Relaxed structures: Ti2N

In Ti2N, a fraction x of the Ti atoms was replaced by V. Every composition used one cell of 12 atoms with 8 of these sites, and the atoms and the lattice relaxed.

Ti2N (P42/mnm), relaxed in r2SCAN (VASP):
{"group": "P4_2/mnm", "cell": {"a": 4.943, "c": 3.028}, "sites": [["N", "2a", 0, 0, 0], ["Ti", "4f", 0.2031, 0.7969, 0.5]]}

TiVN (Cmmm), relaxed in r2SCAN (VASP):
{"group": "Cmmm", "cell": {"a": 6.618, "b": 7.0, "c": 2.959}, "sites": [["N", "2a", 0, 0, 0], ["N", "2c", 0, 0.5, 0.5], ["Ti", "4i", 0, 0.2933, 0], ["V", "4h", 0.2024, 0, 0.5]]}

TiVN (Cmmm), relaxed in PBEsol (VASP):
{"group": "Cmmm", "cell": {"a": 6.578, "b": 6.952, "c": 2.935}, "sites": [["N", "2a", 0, 0, 0], ["N", "2c", 0, 0.5, 0.5], ["Ti", "4i", 0, 0.2938, 0], ["V", "4h", 0.2023, 0, 0.5]]}

TiV3N2 (Imma), unstable to distortion according to a learned potential, relaxed in PBEsol (VASP):
{"group": "Imma", "cell": {"a": 5.791, "b": 6.587, "c": 6.788}, "sites": [["N", "4c", 0.25, 0.25, 0.25], ["N", "4e", 0, 0.25, 0.7598], ["Ti", "4e", 0, 0.25, 0.4596], ["V", "4e", 0, 0.25, 0.0473], ["V", "8g", 0.25, 0.0455, 0.75]]}

V2N (P42/mnm), relaxed in r2SCAN (VASP):
{"group": "P4_2/mnm", "cell": {"a": 4.713, "c": 2.864}, "sites": [["N", "2a", 0, 0, 0], ["V", "4f", 0.2073, 0.7927, 0.5]]}

V2N (P42/mnm), relaxed in PBEsol (VASP):
{"group": "P4_2/mnm", "cell": {"a": 4.685, "c": 2.844}, "sites": [["N", "2a", 0, 0, 0], ["V", "4f", 0.2064, 0.7936, 0.5]]}
